Tetragonal Ba2FeNi3P8 from first principles

Ba2FeNi3P8 was derived from BaNi2P4 (I4/mmm) by replacing 25% of the Ni by Cu in an ordered pattern, then replacing Cu by Fe.

Method
r2SCAN: meta-GGA DFT (VASP), gave the structure
PBEsol: plane-wave DFT (VASP), relaxed for itself
SevenNet-l3i5: machine-learned potential, relaxed for itself

Computing times, on virtual CPUs of a shared Intel Xeon server
Method | k-points | One run
r2SCAN (VASP) | 6×5×5 | not given
PBEsol (VASP) | 6×5×5 | not given
HLE17 (VASP) | 6×5×5 | not given
SevenNet-l3i5 | n/a | under 1 s on 1 CPU
PBEsol+DMFT (w2dynamics) | 6×6×6 | 9.5 min on 16 CPUs
One run is the wall time to compute the 14-atom cell from scratch, at fixed geometry with those k-points, plus any analysis of its bands, orbitals and charges, which differs between methods. DMFT's k-points and times are for primitive cells, which can have fewer atoms, and one run covers its bands and all the iterations of its loop.

r2SCAN tends to overstate a metal's moments. The formation energy's elemental references include orthorhombic P. The density of states is a broadened average over interpolated bands, and can be 20% or more from the value at the Fermi level itself. The spins were started parallel, and another order may lie lower.

Properties
Property | Method and value
Formation energy (eV/atom) | r2SCAN gives −0.705, PBEsol gives −0.721, SevenNet-l3i5 gives −0.702
Spin moment per atom (μB) | r2SCAN gives 0.12, PBEsol gives 0.05
Volume per atom (Å³) | r2SCAN gives 17.56, PBEsol gives 17.13, SevenNet-l3i5 gives 17.65
Bulk modulus (GPa) | SevenNet-l3i5 gives 93
Density of states within 0.4 eV of E_F (states/eV per atom) | r2SCAN gives 0.45, PBEsol gives 0.50

It has no band gap in r2SCAN, and the states at the Fermi level are mainly Ni d, Fe d and P p. The hybrid HSE06 in the program VASP has no result, as it failed a test of convergence. Dynamical mean-field theory (PBEsol+DMFT in w2dynamics; U = 6.6 eV and J = 0.82 eV on Fe d; U = 8.5 eV and J = 0.93 eV on Ni d; a static U of 2 eV on P p) describes the paramagnet at 600 K. Such results depend on U and J, and some true Mott insulators stay metals. The paramagnet is a Fermi liquid. It has a mass enhancement of 1.4 and unscreened d moments of up to 0.8 μB.

Stability
At 0 K, SevenNet-l3i5 finds no imaginary vibration at the zone centre.

Structure
The crystal is tetragonal, P-4m2 (No. 115), with a = 6.566 Å, c = 5.704 Å. Its sites are P 4j (0.258, 0, 0.245), 4k (1/2, 0.244, 0.250); Fe 1a (0, 0, 0); Ni 1c (1/2, 1/2, 1/2), 1b (1/2, 1/2, 0), 1d (0, 0, 1/2); Ba 2g (0, 1/2, 0.252).